Relaxed structures: Hf2Sn2S7Se

In Hf2Sn2S7Se, one Sn atom in 4 (next to 4 S and 2 Se) was replaced by Al or Bi. All runs used one cell of 24 atoms, in which the atoms and the lattice relaxed.

Hf2Sn2S7Se (Pm), relaxed in r2SCAN+D3(BJ):
{"group": "Pm", "cell": {"a": 6.42, "b": 3.656, "c": 11.984, "beta": 90.09}, "sites": [["Hf", "1a", 0.331, 0, 0.1231], ["Hf", "1a", 0.6645, 0, 0.6354], ["S", "1a", 0.3278, 0, 0.7484], ["S", "1a", 0.6669, 0, 0.2434], ["S", "1a", 0.9946, 0, 0.0033], ["S", "1b", 0.172, 0.5, 0.2431], ["S", "1b", 0.4913, 0.5, 0.0029], ["S", "1b", 0.5151, 0.5, 0.51], ["S", "1b", 0.8336, 0.5, 0.7498], ["Se", "1a", 0.0001, 0, 0.494], ["Sn", "1b", 0.1722, 0.5, 0.6234], ["Sn", "1b", 0.831, 0.5, 0.1231]]}

Hf2Sn2S7Se (Pm), relaxed in rVV10:
{"group": "Pm", "cell": {"a": 6.559, "b": 3.713, "c": 11.806, "beta": 90.2}, "sites": [["Hf", "1a", 0.3319, 0, 0.1238], ["Hf", "1a", 0.6626, 0, 0.639], ["S", "1a", 0.3278, 0, 0.7514], ["S", "1a", 0.6645, 0, 0.2474], ["S", "1a", 0.9991, 0, 0.9999], ["S", "1b", 0.1766, 0.5, 0.2467], ["S", "1b", 0.4883, 0.5, 0.0001], ["S", "1b", 0.5194, 0.5, 0.507], ["S", "1b", 0.8303, 0.5, 0.7533], ["Se", "1a", 0.9933, 0, 0.4889], ["Sn", "1b", 0.1747, 0.5, 0.6196], ["Sn", "1b", 0.8314, 0.5, 0.123]]}

Hf2Sn2S7Se (Pm), relaxed in r2SCAN+rVV10:
{"group": "Pm", "cell": {"a": 6.422, "b": 3.657, "c": 11.997, "beta": 90.08}, "sites": [["Hf", "1a", 0.3312, 0, 0.1232], ["Hf", "1a", 0.6642, 0, 0.6353], ["S", "1a", 0.3276, 0, 0.7484], ["S", "1a", 0.6671, 0, 0.2435], ["S", "1a", 0.9948, 0, 0.0032], ["S", "1b", 0.1723, 0.5, 0.2433], ["S", "1b", 0.4914, 0.5, 0.0029], ["S", "1b", 0.5151, 0.5, 0.5099], ["S", "1b", 0.8333, 0.5, 0.7498], ["Se", "1a", 0.9999, 0, 0.4939], ["Sn", "1b", 0.1719, 0.5, 0.6234], ["Sn", "1b", 0.8311, 0.5, 0.1231]]}

Al substituting for Sn (next to 4 S and 2 Se) in Hf2Sn2S7Se (Pm), 1 in 4, relaxed in r2SCAN+D3(BJ):
24
Lattice="0 -7.1899 0 6.3718 -3.595 0.0097 0.0155 3.595 11.9817" pbc="T T T"
S 4.33 -7.142 3.05
S 1.069 -5.392 2.99
S 4.33 -3.643 3.05
S 0.981 -1.797 3.065
Al 5.246 -5.392 4.413
Hf 2.179 -3.598 4.369
Hf 2.179 0.003 4.369
Sn 5.289 -1.797 4.507
S 3.191 -5.392 5.834
S 3.1 -1.797 5.916
Se 6.357 -7.081 6.043
Se 6.357 -3.704 6.043
S 5.285 -5.392 9.066
S 2.135 -3.594 9.056
S 5.284 -1.797 9.061
S 2.135 -0.001 9.056
Hf 4.266 -3.595 10.524
Sn 1.083 -1.797 10.512
Hf 4.266 0 10.524
Sn 1.082 1.797 10.508
S 3.237 -5.392 11.978
S 0.036 -3.596 11.964
S 3.241 -1.797 11.981
S 0.036 0.001 11.964

Al substituting for Sn (next to 4 S and 2 Se) in Hf2Sn2S7Se (Pm), 1 in 4, relaxed in rVV10:
24
Lattice="0 -7.2943 0 6.5113 -3.6471 0.0138 0.0237 3.6471 11.8263" pbc="T T T"
S 3.314 -9.118 0.03
S 3.327 -5.471 0.04
S 0.009 -3.646 0.018
S 0.009 -0.001 0.018
S 1.099 -5.471 2.926
S 4.414 -7.242 2.984
S 4.414 -3.7 2.984
S 0.999 -1.824 3.002
Al 5.336 -5.471 4.349
Hf 2.23 -3.654 4.297
Hf 2.23 0.007 4.297
Sn 5.388 -1.824 4.492
S 3.23 -5.471 5.789
S 3.134 -1.824 5.876
Se 6.501 -7.15 6.015
Se 6.501 -3.792 6.015
S 5.403 -5.471 8.92
S 2.233 -3.648 8.892
S 5.394 -1.824 8.903
S 2.233 0.001 8.892
Hf 4.376 -3.648 10.395
Sn 1.127 -1.824 10.367
Hf 4.376 0 10.395
Sn 1.118 1.824 10.358

Al substituting for Sn (next to 4 S and 2 Se) in Hf2Sn2S7Se (Pm), 1 in 4, relaxed in r2SCAN+rVV10:
24
Lattice="0 -7.194 0 6.3749 -3.597 0.0092 0.0145 3.597 11.9975" pbc="T T T"
S 1.069 -5.395 2.994
S 4.33 -7.147 3.053
S 4.33 -3.644 3.053
S 0.981 -1.798 3.068
Al 5.247 -5.395 4.418
Hf 2.179 -3.6 4.374
Hf 2.179 0.003 4.374
Sn 5.29 -1.798 4.514
S 3.191 -5.395 5.843
S 3.098 -1.798 5.924
Se 6.36 -7.086 6.051
Se 6.36 -3.705 6.051
S 5.287 -5.395 9.078
S 2.136 -3.596 9.068
S 5.286 -1.798 9.072
S 2.136 -0.001 9.068
Hf 4.268 -3.597 10.537
Sn 1.084 -1.798 10.526
Hf 4.268 0 10.537
Sn 1.082 1.798 10.522
S 3.24 -5.395 11.994
S 0.036 -3.598 11.98
S 3.244 -1.798 11.997
S 0.036 0.001 11.98

Bi substituting for Sn (next to 4 S and 2 Se) in Hf2Sn2S7Se (Pm), 1 in 4, spin-polarized, relaxed in r2SCAN+D3(BJ):
24
Lattice="0 -7.3499 0 6.473 -3.6749 0.0075 0.0112 3.6749 11.9793" pbc="T T T"
S 4.309 -7.431 2.975
S 1.099 -5.512 3.001
S 4.309 -3.594 2.975
S 1.15 -1.837 2.967
Hf 2.206 -3.674 4.35
Hf 2.206 -0.001 4.35
Sn 5.375 -1.837 4.52
Bi 5.411 -5.512 4.553
S 3.109 -5.512 5.889
S 3.167 -1.837 5.871
Se 0.121 -3.758 6.112
Se 0.121 0.083 6.112
S 5.347 -5.512 9.082
S 2.143 -3.673 9.077
S 5.343 -1.837 9.085
S 2.143 -0.002 9.077
Hf 4.313 -3.675 10.511
Sn 1.076 -1.837 10.509
Hf 4.313 0 10.511
Sn 1.074 1.837 10.503
S 3.266 -5.512 11.932
S 0.012 -3.675 11.932
S 3.271 -1.837 11.938
S 0.012 0 11.932

Bi substituting for Sn (next to 4 S and 2 Se) in Hf2Sn2S7Se (Pm), 1 in 4, spin-polarized, relaxed in rVV10:
24
Lattice="0 -7.4393 0 6.6191 -3.7196 0.0045 0.006 3.7196 11.8341" pbc="T T T"
S 4.4 -7.525 2.898
S 1.143 -5.579 2.929
S 4.4 -3.634 2.898
S 1.191 -1.86 2.887
Hf 2.272 -3.726 4.26
Hf 2.272 0.006 4.26
Bi 5.544 -5.579 4.515
Sn 5.473 -1.86 4.509
S 3.173 -5.579 5.844
S 3.205 -1.86 5.838
Se 0.186 -3.807 6.111
Se 0.186 0.087 6.111
S 5.431 -5.579 8.926
S 2.206 -3.716 8.921
S 5.422 -1.86 8.929
S 2.206 -0.004 8.921
Hf 4.396 -3.719 10.376
Sn 1.085 -1.86 10.382
Hf 4.396 -0.001 10.376
Sn 1.081 1.86 10.373
S 3.338 -5.579 11.813
S 6.581 -3.72 11.832
S 3.35 -1.86 11.826
S 6.581 0.001 11.832

Bi substituting for Sn (next to 4 S and 2 Se) in Hf2Sn2S7Se (Pm), 1 in 4, spin-polarized, relaxed in r2SCAN+rVV10:
24
Lattice="0 -7.3522 0 6.4753 -3.6761 0.0079 0.0117 3.6761 11.9949" pbc="T T T"
S 4.309 -7.432 2.979
S 1.098 -5.514 3.007
S 4.309 -3.597 2.979
S 1.149 -1.838 2.972
Hf 2.205 -3.675 4.356
Hf 2.205 -0.001 4.356
Sn 5.373 -1.838 4.527
Bi 5.412 -5.514 4.562
S 3.108 -5.514 5.898
S 3.165 -1.838 5.881
Se 0.12 -3.761 6.121
Se 0.12 0.085 6.121
S 5.351 -5.514 9.093
S 2.147 -3.674 9.087
S 5.347 -1.838 9.096
S 2.147 -0.002 9.087
Hf 4.318 -3.676 10.524
Sn 1.079 -1.838 10.521
Hf 4.318 0 10.524
Sn 1.077 1.838 10.516
S 3.27 -5.514 11.948
S 0.015 -3.676 11.947
S 0.015 0 11.947
S 3.275 -1.838 11.953
